Relaxed structures: Pd2SnSe3

Films of Pd2SnSe3 with (0001) faces were cut to different thicknesses. Each has the bulk's composition, and bare surfaces. Indices refer to the conventional cell of the ordered crystal (P-3m1). The in-plane lattice was held at the bulk's, and all atoms relaxed.

Pd2SnSe3 (P-3m1), relaxed in PBEsol:
{"group": "P-3m1", "cell": {"a": 7.503, "c": 5.01}, "sites": [["Pd", "1a", 0, 0, 0], ["Pd", "3e", 0, 0.5, 0], ["Se", "6i", 0.1714, 0.3428, 0.2562], ["Sn", "2d", "1/3", "2/3", 0.6521]]}

The (0001) surface of Pd2SnSe3 (P-3m1), 5.0 Å film, relaxed in r2SCAN:
12
Lattice="7.5876 0 0 -3.7938 6.571 0 0 0 16.4853" pbc="T T F"
Sn 3.794 2.19 6.639
Se 0 2.218 7.004
Se -1.873 5.462 7.004
Se 1.873 5.462 7.004
Pd 0 0 8.243
Pd 3.794 0 8.243
Pd -1.897 3.286 8.243
Pd 1.897 3.286 8.243
Se 1.921 1.109 9.482
Se 5.667 1.109 9.482
Se 3.794 4.353 9.482
Sn 0 4.381 9.846

The (0001) surface of Pd2SnSe3 (P-3m1), 5.0 Å film, relaxed in PBEsol:
12
Lattice="7.5025 0 0 -3.7513 6.4974 0 0 0 16.4853" pbc="T T F"
Sn 3.751 2.166 6.62
Se 0 2.182 7.012
Se -1.861 5.406 7.012
Se 1.861 5.406 7.012
Pd 0 0 8.243
Pd 3.751 0 8.243
Pd -1.876 3.249 8.243
Pd 1.876 3.249 8.243
Se 1.89 1.091 9.473
Se 5.613 1.091 9.473
Se 3.751 4.315 9.473
Sn 0 4.332 9.865

The (0001) surface of Pd2SnSe3 (P-3m1), 10.0 Å film, relaxed in r2SCAN:
24
Lattice="7.5876 0 0 -3.7938 6.571 0 0 0 21.4956" pbc="T T F"
Sn 3.794 2.19 6.71
Se 0 2.248 6.809
Se -1.847 5.447 6.809
Se 1.847 5.447 6.809
Pd 0 0 8.073
Pd -1.808 3.337 8.155
Pd 1.808 3.337 8.155
Pd 0 6.469 8.155
Se 1.977 1.141 9.36
Se 5.611 1.141 9.36
Se 3.794 4.289 9.36
Sn 0 4.381 10.17
Sn 3.794 2.19 11.325
Se 0 2.282 12.135
Se -1.817 5.43 12.135
Se 1.817 5.43 12.135
Pd 3.794 0.102 13.341
Pd 1.985 3.234 13.341
Pd 5.602 3.234 13.341
Pd 0 0 13.423
Se 1.947 1.124 14.687
Se 5.64 1.124 14.687
Se 3.794 4.323 14.687
Sn 0 4.381 14.786

The (0001) surface of Pd2SnSe3 (P-3m1), 10.0 Å film, relaxed in PBEsol:
24
Lattice="7.5025 0 0 -3.7513 6.4974 0 0 0 21.4956" pbc="T T F"
Sn 3.751 2.166 6.767
Se 0 2.184 6.861
Se -1.86 5.405 6.861
Se 1.86 5.405 6.861
Pd 0 0 8.147
Pd -1.768 3.311 8.202
Pd 1.768 3.311 8.202
Pd 0 6.373 8.202
Se 1.936 1.118 9.392
Se 5.567 1.118 9.392
Se 3.751 4.262 9.392
Sn 0 4.332 10.119
Sn 3.751 2.166 11.377
Se 0 2.235 12.104
Se -1.816 5.38 12.104
Se 1.816 5.38 12.104
Pd 0 0 13.348
Pd 3.751 0.124 13.293
Pd 1.983 3.187 13.293
Pd 5.519 3.187 13.293
Se 1.892 1.092 14.635
Se 5.611 1.092 14.635
Se 3.751 4.313 14.635
Sn 0 4.332 14.729

The (0001) surface of Pd2SnSe3 (P-3m1), 15.0 Å film, relaxed in r2SCAN:
36
Lattice="7.5876 0 0 -3.7938 6.571 0 0 0 26.5058" pbc="T T F"
Sn 3.794 2.19 6.558
Se 0 2.224 6.723
Se -1.868 5.459 6.723
Se 1.868 5.459 6.723
Pd 0 0 8.005
Pd -1.83 3.324 8.037
Pd 1.83 3.324 8.037
Pd 0 6.494 8.037
Se 1.969 1.137 9.249
Se 5.619 1.137 9.249
Se 3.794 4.298 9.249
Sn 0 4.381 10.086
Sn 3.794 2.19 11.433
Se 0 2.299 11.955
Se -1.802 5.421 11.955
Se 1.802 5.421 11.955
Pd 0 0 13.253
Pd 3.794 0 13.253
Pd -1.897 3.286 13.253
Pd 1.897 3.286 13.253
Se 1.991 1.15 14.551
Se 5.596 1.15 14.551
Se 3.794 4.272 14.551
Sn 0 4.381 15.072
Sn 3.794 2.19 16.42
Se 0 2.273 17.257
Se -1.825 5.434 17.257
Se 1.825 5.434 17.257
Pd 0 0 18.501
Pd 3.794 0.077 18.468
Pd 1.964 3.247 18.468
Pd 5.624 3.247 18.468
Se 1.926 1.112 19.782
Se 5.662 1.112 19.782
Se 3.794 4.347 19.782
Sn 0 4.381 19.948

The (0001) surface of Pd2SnSe3 (P-3m1), 15.0 Å film, relaxed in PBEsol:
36
Lattice="7.5025 0 0 -3.7513 6.4974 0 0 0 26.5058" pbc="T T F"
Sn 3.751 2.166 6.674
Se 0 2.18 6.84
Se -1.863 5.407 6.84
Se 1.863 5.407 6.84
Pd 0 0 8.126
Pd -1.795 3.295 8.157
Pd 1.795 3.295 8.157
Pd 0 6.405 8.157
Se 1.93 1.114 9.36
Se 5.573 1.114 9.36
Se 3.751 4.269 9.36
Sn 0 4.332 10.073
Sn 3.751 2.166 11.499
Se 0 2.24 11.965
Se -1.811 5.377 11.965
Se 1.811 5.377 11.965
Pd 0 0 13.253
Pd 3.751 0 13.253
Pd -1.876 3.249 13.253
Pd 1.876 3.249 13.253
Se 1.94 1.12 14.54
Se 5.562 1.12 14.54
Se 3.751 4.257 14.54
Sn 0 4.332 15.007
Sn 3.751 2.166 16.432
Se 0 2.228 17.146
Se -1.822 5.383 17.146
Se 1.822 5.383 17.146
Pd 3.751 0.093 18.349
Pd 1.956 3.202 18.349
Pd 5.547 3.202 18.349
Pd 0 0 18.38
Se 1.888 1.09 19.665
Se 5.614 1.09 19.665
Se 3.751 4.317 19.665
Sn 0 4.332 19.832
